Relaxed structures: TaRhNi4

Biaxial strain was applied to TaRhNi4 in the (001) plane. Positive strain is tensile. The atoms and the rest of the lattice relaxed, so that the only stress is the imposed one.

TaRhNi4 (F-43m), relaxed in BLYP (VASP):
{"group": "F-43m", "cell": {"a": 6.756}, "sites": [["Ni", "16e", 0.1246, 0.1246, 0.3754], ["Rh", "4d", 0.25, 0.25, 0.75], ["Ta", "4a", 0, 0, 0]]}

TaRhNi4 (F-43m), -1.5% biaxial strain in the (001) plane, relaxed in r2SCAN (our DFT code):
{"group": "I-4m2", "cell": {"a": 4.588, "c": 6.674}, "sites": [["Ni", "8i", 0, 0.2488, 0.3756], ["Rh", "2d", 0, 0.5, 0.75], ["Ta", "2a", 0, 0, 0]]}

TaRhNi4 (F-43m), -1.5% biaxial strain in the (001) plane, relaxed in PBEsol (our DFT code):
{"group": "I-4m2", "cell": {"a": 4.574, "c": 6.655}, "sites": [["Ni", "8i", 0, 0.2488, 0.3755], ["Rh", "2d", 0, 0.5, 0.75], ["Ta", "2a", 0, 0, 0]]}

TaRhNi4 (F-43m), -1.5% biaxial strain in the (001) plane, relaxed in BLYP (VASP):
{"group": "I-4m2", "cell": {"a": 4.706, "c": 6.854}, "sites": [["Ni", "8i", 0, 0.2492, 0.3755], ["Rh", "2d", 0, 0.5, 0.75], ["Ta", "2a", 0, 0, 0]]}

TaRhNi4 (F-43m), -1.5% biaxial strain in the (001) plane, relaxed in r2SCAN+rVV10 (our DFT code):
{"group": "I-4m2", "cell": {"a": 4.574, "c": 6.653}, "sites": [["Ni", "8i", 0, 0.2487, 0.3756], ["Rh", "2d", 0, 0.5, 0.75], ["Ta", "2a", 0, 0, 0]]}

TaRhNi4 (F-43m), -1.5% biaxial strain in the (001) plane, relaxed in HSE06 (our DFT code):
{"group": "I-4m2", "cell": {"a": 4.58, "c": 6.668}, "sites": [["Ni", "8i", 0, 0.249, 0.3757], ["Rh", "2d", 0, 0.5, 0.75], ["Ta", "2a", 0, 0, 0]]}

TaRhNi4 (F-43m), -0.75% biaxial strain in the (001) plane, relaxed in r2SCAN (our DFT code):
{"group": "I-4m2", "cell": {"a": 4.623, "c": 6.629}, "sites": [["Ni", "8i", 0, 0.2488, 0.3756], ["Rh", "2d", 0, 0.5, 0.75], ["Ta", "2a", 0, 0, 0]]}

TaRhNi4 (F-43m), -0.75% biaxial strain in the (001) plane, relaxed in PBEsol (our DFT code):
{"group": "I-4m2", "cell": {"a": 4.609, "c": 6.61}, "sites": [["Ni", "8i", 0, 0.2488, 0.3756], ["Rh", "2d", 0, 0.5, 0.75], ["Ta", "2a", 0, 0, 0]]}

TaRhNi4 (F-43m), -0.75% biaxial strain in the (001) plane, relaxed in BLYP (VASP):
{"group": "I-4m2", "cell": {"a": 4.742, "c": 6.804}, "sites": [["Ni", "8i", 0, 0.2491, 0.3755], ["Rh", "2d", 0, 0.5, 0.75], ["Ta", "2a", 0, 0, 0]]}

TaRhNi4 (F-43m), -0.75% biaxial strain in the (001) plane, relaxed in r2SCAN+rVV10 (our DFT code):
{"group": "I-4m2", "cell": {"a": 4.609, "c": 6.609}, "sites": [["Ni", "8i", 0, 0.2488, 0.3756], ["Rh", "2d", 0, 0.5, 0.75], ["Ta", "2a", 0, 0, 0]]}

TaRhNi4 (F-43m), -0.75% biaxial strain in the (001) plane, relaxed in HSE06 (our DFT code):
{"group": "I-4m2", "cell": {"a": 4.615, "c": 6.621}, "sites": [["Ni", "8i", 0, 0.249, 0.3756], ["Rh", "2d", 0, 0.5, 0.75], ["Ta", "2a", 0, 0, 0]]}

TaRhNi4 (F-43m), +0.75% biaxial strain in the (001) plane, relaxed in r2SCAN (our DFT code):
{"group": "I-4m2", "cell": {"a": 4.693, "c": 6.545}, "sites": [["Ni", "8i", 0, 0.2488, 0.6244], ["Rh", "2c", 0, 0.5, 0.25], ["Ta", "2a", 0, 0, 0]]}

TaRhNi4 (F-43m), +0.75% biaxial strain in the (001) plane, relaxed in PBEsol (our DFT code):
{"group": "I-4m2", "cell": {"a": 4.679, "c": 6.526}, "sites": [["Ni", "8i", 0, 0.2488, 0.3756], ["Rh", "2d", 0, 0.5, 0.75], ["Ta", "2a", 0, 0, 0]]}

TaRhNi4 (F-43m), +0.75% biaxial strain in the (001) plane, relaxed in BLYP (VASP):
{"group": "I-4m2", "cell": {"a": 4.813, "c": 6.71}, "sites": [["Ni", "8i", 0, 0.249, 0.3754], ["Rh", "2d", 0, 0.5, 0.75], ["Ta", "2a", 0, 0, 0]]}

TaRhNi4 (F-43m), +0.75% biaxial strain in the (001) plane, relaxed in r2SCAN+rVV10 (our DFT code):
{"group": "I-4m2", "cell": {"a": 4.678, "c": 6.525}, "sites": [["Ni", "8i", 0, 0.2488, 0.3756], ["Rh", "2d", 0, 0.5, 0.75], ["Ta", "2a", 0, 0, 0]]}

TaRhNi4 (F-43m), +0.75% biaxial strain in the (001) plane, relaxed in HSE06 (our DFT code):
{"group": "I-4m2", "cell": {"a": 4.685, "c": 6.532}, "sites": [["Ni", "8i", 0, 0.2488, 0.3755], ["Rh", "2d", 0, 0.5, 0.75], ["Ta", "2a", 0, 0, 0]]}

TaRhNi4 (F-43m), +1.5% biaxial strain in the (001) plane, relaxed in r2SCAN (our DFT code):
{"group": "I-4m2", "cell": {"a": 4.727, "c": 6.505}, "sites": [["Ni", "8i", 0, 0.2487, 0.6244], ["Rh", "2c", 0, 0.5, 0.25], ["Ta", "2a", 0, 0, 0]]}

TaRhNi4 (F-43m), +1.5% biaxial strain in the (001) plane, relaxed in PBEsol (our DFT code):
{"group": "I-4m2", "cell": {"a": 4.714, "c": 6.485}, "sites": [["Ni", "8i", 0, 0.2488, 0.3756], ["Rh", "2d", 0, 0.5, 0.75], ["Ta", "2a", 0, 0, 0]]}

TaRhNi4 (F-43m), +1.5% biaxial strain in the (001) plane, relaxed in BLYP (VASP):
{"group": "I-4m2", "cell": {"a": 4.849, "c": 6.664}, "sites": [["Ni", "8i", 0, 0.249, 0.3753], ["Rh", "2d", 0, 0.5, 0.75], ["Ta", "2a", 0, 0, 0]]}

TaRhNi4 (F-43m), +1.5% biaxial strain in the (001) plane, relaxed in r2SCAN+rVV10 (our DFT code):
{"group": "I-4m2", "cell": {"a": 4.713, "c": 6.485}, "sites": [["Ni", "8i", 0, 0.2487, 0.3756], ["Rh", "2d", 0, 0.5, 0.75], ["Ta", "2a", 0, 0, 0]]}

TaRhNi4 (F-43m), +1.5% biaxial strain in the (001) plane, relaxed in HSE06 (our DFT code):
{"group": "I-4m2", "cell": {"a": 4.72, "c": 6.489}, "sites": [["Ni", "8i", 0, 0.2487, 0.3753], ["Rh", "2d", 0, 0.5, 0.75], ["Ta", "2a", 0, 0, 0]]}

TaRhNi4 (F-43m), +1.5% biaxial strain in the (001) plane, other dimensions held, relaxed in r2SCAN (our DFT code):
{"group": "I-4m2", "cell": {"a": 4.727, "c": 6.587}, "sites": [["Ni", "8i", 0, 0.2488, 0.6244], ["Rh", "2c", 0, 0.5, 0.25], ["Ta", "2a", 0, 0, 0]]}

TaRhNi4 (F-43m), +1.5% biaxial strain in the (001) plane, other dimensions held, relaxed in PBEsol (our DFT code):
{"group": "I-4m2", "cell": {"a": 4.714, "c": 6.568}, "sites": [["Ni", "8i", 0, 0.2488, 0.3756], ["Rh", "2d", 0, 0.5, 0.75], ["Ta", "2a", 0, 0, 0]]}

TaRhNi4 (F-43m), +1.5% biaxial strain in the (001) plane, other dimensions held, relaxed in BLYP (VASP):
{"group": "I-4m2", "cell": {"a": 4.849, "c": 6.756}, "sites": [["Ni", "8i", 0, 0.2491, 0.3753], ["Rh", "2d", 0, 0.5, 0.75], ["Ta", "2a", 0, 0, 0]]}

TaRhNi4 (F-43m), +1.5% biaxial strain in the (001) plane, other dimensions held, relaxed in r2SCAN+rVV10 (our DFT code):
{"group": "I-4m2", "cell": {"a": 4.713, "c": 6.567}, "sites": [["Ni", "8i", 0, 0.2487, 0.3756], ["Rh", "2d", 0, 0.5, 0.75], ["Ta", "2a", 0, 0, 0]]}

TaRhNi4 (F-43m), +1.5% biaxial strain in the (001) plane, other dimensions held, relaxed in HSE06 (our DFT code):
{"group": "I-4m2", "cell": {"a": 4.72, "c": 6.576}, "sites": [["Ni", "8i", 0, 0.2488, 0.3754], ["Rh", "2d", 0, 0.5, 0.75], ["Ta", "2a", 0, 0, 0]]}
